Relaxed structures: RbVP2S7

One point defect at a time was put into RbVP2S7: P interstitial; V interstitial. The perfect cell has 33 atoms. Its lattice was held, and the atoms relaxed.

RbVP2S7 (C2), spin-polarized, relaxed in HSE06:
{"group": "C2", "cell": {"a": 8.608, "b": 9.758, "c": 6.806, "beta": 97.24}, "sites": [["P", "4c", 0.1983, 0.7432, 0.5777], ["Rb", "2a", 0, 0.0046, 0], ["S", "2b", 0, 0.8721, 0.5], ["S", "4c", 0.1373, 0.5714, 0.7121], ["S", "4c", 0.1644, 0.3624, 0.2306], ["S", "4c", 0.1869, 0.229, 0.6637], ["V", "2b", 0, 0.3907, 0.5]]}

RbVP2S7 (C2), spin-polarized, relaxed in r2SCAN+D3(BJ)-ATM:
{"group": "C2", "cell": {"a": 8.589, "b": 9.593, "c": 6.462, "beta": 97.72}, "sites": [["P", "4c", 0.1981, 0.744, 0.5845], ["Rb", "2a", 0, 0.004, 0], ["S", "2b", 0, 0.8783, 0.5], ["S", "4c", 0.1327, 0.5715, 0.7269], ["S", "4c", 0.1609, 0.3632, 0.2135], ["S", "4c", 0.1907, 0.2257, 0.6721], ["V", "2b", 0, 0.3883, 0.5]]}

A neutral P interstitial in RbVP2S7 (C2), 33-atom cell, spin-polarized, relaxed in HSE06:
34
Lattice="0 9.7583 0 -5.183 -4.8791 6.7355 7.7292 0 6.7767" pbc="T T T"
S 1.139 3.518 1.662
S -1.472 5.437 2.051
S -1.796 2.177 2.364
S 2.508 7.028 2.497
P -2.061 7.154 2.904
P 2.197 2.396 2.957
S -0.422 -1.317 3.297
V -0.447 3.788 3.528
V 3.748 8.811 3.57
P 1.185 7.238 4.009
S -3.378 -2.571 4.42
S 1.091 2.287 4.647
S 5.351 7.444 4.829
S 4.858 0.882 4.85
S 0.468 5.616 4.956
S 2.073 -1.267 5.322
S -2.164 3.472 5.266
Rb -1.219 -0.249 6.551
Rb 3.441 4.834 6.648
S 2.94 0.648 7.909
S 4.718 -1.477 8.289
S 0.24 3.724 8.518
S -2.415 -4.198 8.797
S 1.479 -2.556 8.884
P 1.24 0.555 8.977
V 3.029 -0.866 9.812
P 1.22 2.561 9.842
S 3.032 3.669 9.947
S -1.336 -1.194 10.036
P 0.348 -2.411 10.564
P 4.593 2.403 10.633
S 3.779 0.749 11.442
S 1.451 -1.27 11.793
Rb 2.548 -4.735 13.383

A neutral P interstitial in RbVP2S7 (C2), 33-atom cell, spin-polarized, relaxed in PBEsol:
34
Lattice="0 9.5368 0 -5.19 -4.7684 6.4489 7.6501 0 6.4176" pbc="T T T"
S 1.056 3.477 1.563
S -1.742 2.032 2.308
S 2.58 6.819 2.348
P -2.059 6.946 2.745
P 2.166 2.306 2.791
S -0.376 -1.281 2.936
V -0.414 3.664 3.448
V 3.772 8.58 3.43
P 1.184 7.079 3.81
S -3.309 -2.447 4.336
S 1.143 2.248 4.556
S 4.605 0.922 4.655
S 5.356 7.294 4.692
S 0.296 5.521 4.773
S 2.084 -1.243 5.163
S -2.099 3.368 5.188
Rb -1.224 -0.143 6.063
Rb 3.347 4.76 6.181
S 2.909 0.662 7.51
S 4.583 -1.469 7.796
S 0.183 3.752 8.117
S -2.586 -4.228 8.364
S 1.504 -2.539 8.412
S 6.034 5.151 8.38
P 1.149 0.52 8.525
S -1.347 -1.126 9.379
V 2.965 -0.847 9.381
P 1.197 2.525 9.385
S 3.018 3.663 9.403
P 0.293 -2.351 10.047
P 4.528 2.36 10.175
S 3.55 0.777 10.99
S 1.431 -1.294 11.336
Rb 2.399 -4.594 12.629

A neutral P interstitial in RbVP2S7 (C2), 33-atom cell, spin-polarized, relaxed in r2SCAN:
34
Lattice="0 9.692 0 -5.2019 -4.846 6.5428 7.7453 0 6.5735" pbc="T T T"
S 1.131 3.508 1.549
S -1.497 5.382 1.944
S 2.505 6.974 2.359
P 2.202 2.384 2.835
P -2.076 7.094 2.805
S -0.422 -1.29 3.153
V -0.435 3.737 3.43
V 3.761 8.729 3.439
P 1.187 7.194 3.888
S -3.354 -2.573 4.353
S 1.1 2.244 4.537
S 4.831 0.867 4.737
S 5.336 7.365 4.714
S 0.434 5.578 4.831
S 2.079 -1.261 5.209
S -2.137 3.429 5.21
Rb -1.202 -0.252 6.342
Rb 3.411 4.769 6.471
S 2.966 0.705 7.628
S 4.704 -1.453 8.001
S 0.255 3.732 8.209
S -2.412 -4.166 8.476
S 1.487 -2.559 8.6
P 1.25 0.566 8.681
S 5.917 2.157 8.851
V 3.033 -0.839 9.531
P 1.21 2.56 9.546
S -1.345 -1.16 9.733
S 3.032 3.684 9.718
P 0.345 -2.399 10.275
P 4.602 2.396 10.374
S 3.78 0.733 11.175
S 1.443 -1.271 11.522
Rb 2.535 -4.705 13.006

A neutral P interstitial in RbVP2S7 (C2), 33-atom cell, spin-polarized, relaxed in r2SCAN+D3(BJ)-ATM:
34
Lattice="0 9.593 0 -5.1765 -4.7965 6.3917 7.7064 0 6.4207" pbc="T T T"
S 1.115 3.477 1.48
S -1.498 5.303 1.864
S 2.498 6.864 2.279
P -2.06 7.015 2.729
P 2.196 2.357 2.757
S -0.406 -1.268 3.042
V -0.428 3.689 3.368
V 3.743 8.63 3.351
P 1.181 7.114 3.799
S -3.31 -2.548 4.297
S 1.12 2.209 4.472
S 5.32 7.279 4.636
S 4.781 0.856 4.657
S 0.395 5.529 4.764
S 2.073 -1.241 5.117
S -2.122 3.4 5.149
Rb -1.201 -0.221 6.161
Rb 3.387 4.736 6.298
S 2.973 0.727 7.432
S 4.672 -1.433 7.786
S 0.258 3.708 7.973
S -2.397 -4.135 8.231
S 1.497 -2.548 8.381
P 1.241 0.558 8.452
S 5.888 2.096 8.65
V 3.019 -0.827 9.326
P 1.206 2.541 9.314
S -1.329 -1.133 9.479
S 3.022 3.671 9.484
P 0.344 -2.378 10.043
P 4.572 2.375 10.162
S 3.706 0.749 10.983
S 1.434 -1.265 11.306
Rb 2.508 -4.661 12.693
